Crystal record: Dy2Fe11Co6C3 (R-3m)

The starting structure is that of Er2Fe17C3 (R-3m), with Er replaced by Dy, and the Fe on one of its sites replaced by Co.

Method
VASP relaxed the atoms and the lattice in PBE, with PBE PAW potentials (C, Fe_pv, Co, Dy_3), a 520 eV cutoff, Gaussian smearing of 0.1 eV and 4×4×4 k-points along the computed cell's own vectors. The spins are collinear and spin–orbit coupling is left out, so no moment has an orbital part. An atom's moment is the part within a sphere round it, so the atoms' moments needn't add up to the cell's. In a test, such moments on V to Ni lay typically 0.2 to 0.4 μB from measured ordered moments.

Computing times, on virtual CPUs of a shared Intel Xeon server
Method | k-points | Work | Runs | Total CPU time
PBE (VASP) | 4×4×4 | 1 cell of 22 atoms, relaxed | 2 | 62 min
A total includes any relaxation, mostly from another method's geometry, and further runs for band edges, spin states, other properties or references, whose cells and meshes can differ.

The 4f electrons of Dy are frozen in the core, as in Dy³⁺, so no computed moment includes theirs. By Hund's rules the free ion has 10 μB, from spin and orbit together, and a crystal's field can lower that. The PBE formation energy is against the pure elements, each relaxed by the same method, and has no fitted corrections. In a test on known compounds, such values lay typically 0.05 eV per atom from measured enthalpies, and over 0.18 in one case of ten. It doesn't show whether the crystal is stable against other compounds.

Structure
The crystal is trigonal (R-3m). Its 22-atom cell in fractional coordinates:
a, b, c = 6.444, 6.444, 6.444 Å; α, β, γ = 83.48°, 83.48°, 83.48°
C 0.5 0 0.5
C 0.5 0.5 0
C 0 0.5 0.5
Fe 0 0.5 0
Fe 0 0 0.5
Fe 0.5 0 0
Fe 0.2815 0 0.7185
Fe 0.7185 0.2815 0
Fe 0 0.7185 0.2815
Fe 0.2815 0.7185 0
Fe 0 0.2815 0.7185
Fe 0.7185 0 0.2815
Fe 0.9024 0.9024 0.9024
Fe 0.0976 0.0976 0.0976
Co 0.8687 0.3432 0.3432
Co 0.3432 0.8687 0.3432
Co 0.3432 0.3432 0.8687
Co 0.1313 0.6568 0.6568
Co 0.6568 0.1313 0.6568
Co 0.6568 0.6568 0.1313
Dy 0.6509 0.6509 0.6509
Dy 0.3491 0.3491 0.3491

Spin moments in μB, without the 4f electrons of Dy, in the same order of atoms:
PBE: −0.09 −0.09 −0.09 2.43 2.43 2.43 1.72 1.72 1.72 1.72 1.72 1.72 2.61 2.61 1.04 1.04 1.04 1.04 1.04 1.04 −0.24 −0.24

Results
Net spin moment of the 22-atom cell, without the 4f electrons of Dy: PBE gives 27.79 μB
Formation energy: PBE gives −0.085 eV/atom
Volume: PBE gives 11.94 Å³ per atom

In PBE the state given has parallel spins, and no gap or one of under 0.1 eV. Its spins started with sizes of 3 μB on Fe and 2.5 μB on Co. The crystal was relaxed from a start with parallel spins. No other order was tried, so the true one is left open. The relaxation kept the symmetry of the atoms and their starting spins. Any distortions of under 0.02 Å were then averaged out.